Relaxed structures: Y2Sc3N5

Films of Y2Sc3N5 with (010) faces were cut to different thicknesses. Each has the bulk's composition, and bare surfaces. The in-plane lattice was held at the bulk's, and all atoms relaxed.

The (010) surface of Y2Sc3N5 (Immm), 4.7 Å film, relaxed in PBEsol (Quantum ESPRESSO):
20
Lattice="16.3864 0 0 0 3.2711 0 0 0 15.3251" pbc="T T F"
N 8.193 0 6.336
Y 6.462 1.636 6.268
Y 9.924 1.636 6.268
N 4.765 0 6.531
N 11.621 0 6.531
Sc 3.176 1.636 6.717
Sc 13.21 1.636 6.717
N 1.601 0 6.815
N 14.785 0 6.815
Sc 0 1.636 6.884
Sc 8.193 0 8.441
N 6.592 1.636 8.51
N 9.794 1.636 8.51
Sc 5.017 0 8.608
Sc 11.37 0 8.608
N 3.428 1.636 8.795
N 12.958 1.636 8.795
N 0 1.636 8.989
Y 1.731 0 9.057
Y 14.655 0 9.057

The (010) surface of Y2Sc3N5 (Immm), 7.0 Å film, relaxed in PBEsol (Quantum ESPRESSO):
30
Lattice="16.3864 0 0 0 3.2711 0 0 0 17.6502" pbc="T T F"
N 1.607 0 6.528
N 14.78 0 6.528
Y 6.496 1.636 6.533
Y 9.89 1.636 6.533
N 4.774 0 6.619
N 8.193 0 6.617
N 11.612 0 6.619
Sc 0 1.636 6.561
Sc 3.234 1.636 6.622
Sc 13.153 1.636 6.622
Y 1.644 0 8.825
Sc 4.887 0 8.825
Sc 8.193 0 8.825
Sc 11.499 0 8.825
Y 14.742 0 8.825
N 0 1.636 8.825
N 3.344 1.636 8.825
N 6.54 1.636 8.825
N 9.847 1.636 8.825
N 13.043 1.636 8.825
N 4.774 0 11.031
N 8.193 0 11.033
N 11.612 0 11.031
Sc 3.234 1.636 11.028
Sc 13.153 1.636 11.028
N 1.607 0 11.123
N 14.78 0 11.123
Sc 0 1.636 11.089
Y 6.496 1.636 11.117
Y 9.89 1.636 11.117

The (010) surface of Y2Sc3N5 (Immm), 9.3 Å film, relaxed in PBEsol (Quantum ESPRESSO):
40
Lattice="16.3864 0 0 0 3.2711 0 0 0 19.9752" pbc="T T F"
Y 6.468 1.636 6.422
Y 9.919 1.636 6.422
N 8.193 0 6.513
N 1.603 0 6.627
N 4.762 0 6.599
N 11.624 0 6.599
N 14.783 0 6.627
Sc 0 1.636 6.686
Sc 3.187 1.636 6.663
Sc 13.199 1.636 6.663
Sc 8.193 0 8.661
N 6.556 1.636 8.69
N 9.831 1.636 8.69
Sc 4.884 0 8.762
Sc 11.502 0 8.762
N 3.365 1.636 8.84
N 13.021 1.636 8.84
Y 1.655 0 8.949
Y 14.732 0 8.949
N 0 1.636 8.898
Y 6.538 1.636 11.027
Y 9.848 1.636 11.027
N 4.828 0 11.135
N 8.193 0 11.077
N 11.558 0 11.135
Sc 3.309 1.636 11.213
Sc 13.078 1.636 11.213
N 1.637 0 11.285
N 14.749 0 11.285
Sc 0 1.636 11.315
Sc 5.006 0 13.312
Sc 8.193 0 13.289
Sc 11.381 0 13.312
N 6.59 1.636 13.348
N 9.797 1.636 13.348
N 3.431 1.636 13.376
N 12.956 1.636 13.376
N 0 1.636 13.463
Y 1.726 0 13.553
Y 14.661 0 13.553
